Computed properties of FePd5 (Cmmm)

This crystal was built from FeNi5 (Cmmm) by replacing Ni by Pd.

The geometry is from r2SCAN (VASP, 450 eV cutoff) under symmetry constraints. Values from PBEsol (VASP) and the machine-learned potential PET-OMat-S follow a separate relaxation.

Computing times, on virtual CPUs of a shared AMD EPYC server
Method | k-points | One run
r2SCAN (VASP) | 12×12×11 | not given
r2SCAN (GPAW) | 12×12×11 | 32 min on 8 CPUs
PBEsol (VASP) | 12×12×11 | not given
PET-OMat-S | n/a | under 1 s on 1 CPU
PBEsol+DMFT (w2dynamics) | 10×10×10 | not given
One run is the wall time to compute the 6-atom cell from scratch, at fixed geometry with those k-points, plus any analysis of its bands, orbitals and charges, which differs between methods. DMFT's k-points and times are for primitive cells, which can have fewer atoms, and one run covers its bands and all the iterations of its loop.

The density of states is a broadened average over interpolated bands, and can be 20% or more from the value at the Fermi level itself. Bulk FePd5 (FePd5) was computed with parallel spins. At its relaxed geometry under PBEsol, the lower of two antiparallel starts ends about 30 meV per magnetic atom higher, and no other order was tried. The k-mesh alone can make changes of about 3% in the density of states, so its trend here is hardly resolved.

data_FePd5
_symmetry_space_group_name_H-M 'Cmmm'
_symmetry_Int_Tables_number 65
_cell_length_a 3.878
_cell_length_b 11.519
_cell_length_c 3.925
_cell_angle_alpha 90
_cell_angle_beta 90
_cell_angle_gamma 90
loop_
_atom_site_label
_atom_site_fract_x
_atom_site_fract_y
_atom_site_fract_z
Fe1 0 0 0
Pd1 0 0.5 0.5
Pd2 0 0.3386 0
Pd3 0 0.1636 0.5

Property | r2SCAN | PBEsol | PET-OMat-S
Formation energy (eV/atom) | −0.138 | −0.076 | −0.099
Spin moment per atom (μB) | 0.87 | 0.82 | n/a
Volume per atom (Å³) | 14.61 | 14.17 | 14.87
Bulk modulus (GPa) | n/a | n/a | 141
Density of states within 0.4 eV of E_F (states/eV per atom) | 0.76 | 1.00 | n/a

It has no band gap in r2SCAN, and the states at the Fermi level are mainly Pd d. The force field EAM disagrees on the bulk modulus, giving 198 GPa. Dynamical mean-field theory (PBEsol+DMFT in w2dynamics; U = 6.6 eV and J = 0.82 eV on Fe d; U = 5.1 eV and J = 0.7 eV on Pd d) describes the paramagnet at 600 K. Such results depend on U and J. The paramagnet is a bad metal, in which d electrons of Fe scatter too strongly to form quasiparticles, so it has no mass enhancement. It has unscreened d moments of up to 3.1 μB.

At 0 K, PET-OMat-S finds no imaginary vibration in a supercell of 48 atoms.